Cubic MgRhPdZn from first principles

The starting structure is a calculated one from the Open Quantum Materials Database.

The geometry is from r2SCAN (our DFT code, 500 eV cutoff) under symmetry constraints. Single-point runs followed with the hybrid HSE06 (our DFT code) and the hybrid HISS+SOC (our DFT code). Values from PBEsol (our DFT code) follow a separate relaxation.

Computing times, on virtual CPUs of a shared AMD EPYC server
Method | k-points | One run
r2SCAN (our DFT code) | 10×10×10 | 22 s on 1 CPU
r2SCAN (VASP) | 10×10×10 | not given
PBEsol (our DFT code) | 10×10×10 | 16 s on 1 CPU
MVS (VASP) | 10×10×10 | not given
r2SCAN+SOC (our DFT code) | 10×10×10 | 40 s on 1 CPU
HSE06 (our DFT code) | 10×10×10 | 67 s on 6 CPUs
HISS+SOC (our DFT code) | 10×10×10 | 3.9 min on 16 CPUs
One run is the wall time to compute the 4-atom cell from scratch, at fixed geometry with those k-points, plus any analysis of its bands, orbitals and charges, which differs between methods.

The Fermi velocity is from interpolated bands, which at times puts it 10 to 20% too low. HSE06 tends to make a metal's bands too wide and its moments too large, so a GGA is often nearer to measurement. HISS+SOC tends to make a metal's bands too wide and its moments too large, so a GGA is often nearer to measurement. HISS is a doubly range-separated hybrid on PBE, with exact exchange only at middle range. The density of states is a broadened average over interpolated bands, and can be 20% or more from the value at the Fermi level itself.

The crystal is cubic (F-43m). Its primitive cell in extended XYZ format, in Å:
4
Lattice="0 3.0504 3.0504 3.0504 0 3.0504 3.0504 3.0504 0" pbc="T T T"
Mg 0 0 0
Zn 3.05 3.05 3.05
Rh 4.576 4.576 4.576
Pd 1.525 1.525 1.525

Property | Method and value
Formation energy (eV/atom) | r2SCAN gives −0.599, PBEsol gives −0.551
Volume per atom (Å³) | r2SCAN gives 14.19, PBEsol gives 14.03
Bulk modulus (GPa) | PBEsol gives 149
Density of states at E_F (states/eV per atom) | r2SCAN gives 0.29, HSE06 gives 0.19, PBEsol gives 0.30, HISS+SOC gives 0.18
Shear modulus (GPa) | PBEsol gives 69
Debye temperature from elasticity (K) | PBEsol gives 384
Highest phonon at Γ (cm⁻¹) | PBEsol gives 308
Mean Fermi velocity (10⁵ m/s) | r2SCAN gives 6.9, HSE06 gives 9.4, PBEsol gives 6.7, HISS+SOC gives 9.8

It has no band gap in r2SCAN. It has none in HSE06 or HISS+SOC either.

At 0 K, PBEsol finds no imaginary vibration at the zone centre.